Relaxed structures: Ga4Al2P5As

The amount of Cd in Ga4Al2P5As was varied, by putting it in place of one Ga atom (site 1 of 4) in cells of 48, 24 and 12 atoms. In each cell the atoms and the lattice relaxed.

Cd substituting for Ga (site 1 of 4) in Ga4Al2P5As (Pmm2), 6.25% Cd, relaxed in PBEsol:
{"group": "Fmm2", "cell": {"a": 7.746, "b": 15.567, "c": 33.09}, "sites": [["Al", "16e", 0.2471, 0.1263, 0.3762], ["Al", "16e", 0.2499, 0.1241, 0.7057], ["As", "8b", 0.25, 0.25, 0.249], ["As", "8d", 0.2493, 0, 0.7504], ["Cd", "4a", 0, 0, 0.9591], ["Ga", "4a", 0, 0, 0.1228], ["Ga", "4a", 0, 0, 0.2947], ["Ga", "4a", 0, 0, 0.4594], ["Ga", "4a", 0, 0, 0.6228], ["Ga", "4a", 0, 0, 0.795], ["Ga", "8c", 0, 0.2485, 0.4598], ["Ga", "8c", 0, 0.2486, 0.7932], ["Ga", "8c", 0, 0.2491, 0.1243], ["Ga", "16e", 0.2496, 0.1268, 0.0419], ["P", "8b", 0.25, 0.25, 0.0838], ["P", "8b", 0.25, 0.25, 0.4182], ["P", "8c", 0, 0.1235, 0.1647], ["P", "8c", 0, 0.1239, 0.5005], ["P", "8c", 0, 0.1244, 0.6644], ["P", "8c", 0, 0.1255, 0.8352], ["P", "8c", 0, 0.1275, 0.3338], ["P", "8c", 0, 0.1313, 0.0021], ["P", "8d", 0.237, 0, 0.4147], ["P", "8d", 0.2498, 0, 0.0818]]}

Cd substituting for Ga (site 1 of 4) in Ga4Al2P5As (Pmm2), 12.5% Cd, relaxed in PBEsol:
24
Lattice="-3.8824 3.8845 0 3.8824 3.8845 0 0 3.8845 -16.6659" pbc="T T T"
Al 0 3.885 -16.66
Al 0 7.769 -16.66
P 0.1 5.827 -15.334
P -0.1 9.711 -15.334
Cd -1.941 5.827 -13.883
Ga 1.941 5.827 -13.856
P 1.941 7.691 -12.398
P -1.941 7.847 -12.398
Ga 0 3.885 -11.074
Ga 0 7.769 -11.074
P -0.024 5.827 -9.704
P 0.024 9.711 -9.704
Ga 1.941 5.827 -8.388
Ga -1.941 5.827 -8.337
P -1.941 3.87 -7.001
P 1.941 3.899 -7.001
Al 0 3.885 -5.643
Al 0 7.769 -5.643
As 0.019 1.942 -4.185
As -0.019 5.827 -4.185
Ga 1.941 5.827 -2.752
Ga -1.941 5.827 -2.686
P -1.941 3.854 -1.378
P 1.941 3.915 -1.378

Cd substituting for Ga (site 1 of 4) in Ga4Al2P5As (Pmm2), 25% Cd, relaxed in PBEsol:
12
Lattice="0 -3.8769 0 -3.8789 0 0 0 0 -16.9886" pbc="T T T"
P 0 -1.938 -15.771
Cd -1.939 -1.938 -14.142
P -1.939 0 -12.493
Ga 0 0 -11.179
P 0 -1.938 -9.805
Ga -1.939 -1.938 -8.469
P -1.939 0 -7.109
Al 0 0 -5.751
As 0 -1.938 -4.293
Ga -1.939 -1.938 -2.829
P -1.939 0 -1.492
Al 0 0 -0.105
